Ru2GeSn (P4/mmm)

The starting structure is a calculated one from the Alexandria database (agm001113408).

Method
Structure relaxed by r2SCAN in our DFT code. Relaxed separately: the hybrid HSE06 (our DFT code).

Computing times, on virtual CPUs of a shared AMD EPYC server
Method | k-points | One run
r2SCAN (our DFT code) | 12×12×6 | 38 s on 1 CPU
SCAN+rVV10 (VASP) | 12×12×6 | not given
r2SCAN+rVV10 (our DFT code) | 12×12×6 | 33 s on 2 CPUs
HSE06 (our DFT code) | 10×10×5 | 37 s on 2 CPUs
PBEsol+DMFT (w2dynamics) | 18×18×8 | not given
One run is the wall time to compute the 4-atom cell from scratch, at fixed geometry with those k-points, plus any analysis of its bands, orbitals and charges, which differs between methods. DMFT's k-points and times are for primitive cells, which can have fewer atoms, and one run covers its bands and all the iterations of its loop.

The plasma energy is the unscreened one, from the bands' slopes on the Fermi surface, which was sampled on a fine grid of its own, and not on the k-mesh. It is not the plasmon's energy, which is shifted by transitions between bands. Among metals that have been measured, Drude fits to optical data mostly come within 10% of such values for simple and noble metals. They are up to about 40% lower for transition metals and their compounds, and lower still for strongly correlated ones. The mean over directions is a root mean square. The resistivity is only the part that phonons cause in a perfect, ordered crystal, by the Boltzmann equation with harmonic phonons and no thermal expansion. In tests, half of 74 compounds measured 1.1 to 2 times r2SCAN's value, or 1.2 to 2.1 times PBEsol's, in part from their defects. A quarter measured more, carbides often several times as much, and a few about a third less than was computed. The mean over directions is the inverse of the mean conductivity, and is near a polycrystal's value. HSE06 tends to make a metal's bands too wide and its moments too large, so a GGA is often nearer to measurement.

Structure
The crystal is tetragonal (P4/mmm). Its primitive cell in POSCAR format:
Ru2GeSn
1.0
3.0966 0 0
0 3.0966 0
0 0 6.2903
Ge Ru Sn
1 2 1
Direct
0.5 0.5 0.5
0 0 0.2678
0 0 0.7322
0.5 0.5 0

Properties
Method | Formation energy (eV/atom) | Volume per atom (Å³) | Resistivity from phonons at 300 K (mean over directions), in μΩ cm | Drude plasma energy (mean over directions), in eV
r2SCAN | −0.108 | 15.08 | 10.4 | 4.85
HSE06 | −0.287 | 14.84 | n/a | n/a

It has no band gap in r2SCAN, and the states at the Fermi level are mainly Ru d. It has none in HSE06 either. Dynamical mean-field theory (PBEsol+DMFT in w2dynamics; U = 4.7 eV and J = 0.62 eV on Ru d) describes the paramagnet at 600 K. Such results depend on U and J. The paramagnet is a Fermi liquid. It has a mass enhancement of 1.1 and no large unscreened d moment.

Stability
At 0 K, r2SCAN finds no imaginary vibration in a supercell of 128 atoms.